Trigonal InAl6Sb7 from first principles

This crystal was built from InGa6Sb7 (R3m; itself made from GaSb by substitution) by replacing Ga by Al.

How was it computed?
We optimised the atoms and lattice with plane-wave PBE in VASP, keeping the symmetry. We then ran SCAN (VASP) on the result. For comparison we relaxed it with the machine-learned potential PET-OMat-S.

Computing times, on virtual CPUs of a shared server
Method | k-points | One run
PBE (VASP) | 6×6×6 | 2.5 min on 4 CPUs
SCAN (VASP) | 6×6×6 | 48 min on 2 CPUs
PET-OMat-S | n/a | under 1 s on 1 CPU
One run is the wall time to compute the 14-atom cell from scratch, at fixed geometry with those k-points, plus any analysis of its bands, orbitals and charges, which differs between methods.

Where are the atoms?
Trigonal, R3m (No. 160, hexagonal axes), with a = 4.447 Å, c = 76.218 Å
Al 3a (0, 0, 0.0010), 3a (0, 0, 0.7146), 3a (0, 0, 0.4283), 3a (0, 0, 0.1419), 3a (0, 0, 0.8556), 3a (0, 0, 0.2874)
In 3a (0, 0, 0.5711)
Sb 3a (0, 0, 0.6792), 3a (0, 0, 0.3928), 3a (0, 0, 0.1065), 3a (0, 0, 0.8201), 3a (0, 0, 0.5337), 3a (0, 0, 0.2522), 3a (0, 0, 0.9656)

Al has 4 Sb at 2.68 to 2.71 Å; In has 4 Sb at 2.79 to 2.86 Å.

What does the calculation predict?
Property | Method and value
Band gap (eV) | PBE gives 0.70, SCAN gives 0.91
Formation energy (eV/atom) | PBE gives −0.149, PET-OMat-S gives −0.133
Volume per atom (Å³) | PBE gives 31.08, PET-OMat-S gives 31.06
Bulk modulus (GPa) | PET-OMat-S gives 46
Harmonic-mean electron mass (m_e) | PBE gives 0.060
Harmonic-mean hole mass (m_e) | PBE gives 0.18

In PBE the gap is direct; the valence edge is mainly Sb p; the conduction edge is mainly Sb s and Al s.

What is known of its stability?
At 0 K, PET-OMat-S finds no imaginary vibration in a supercell of 56 atoms.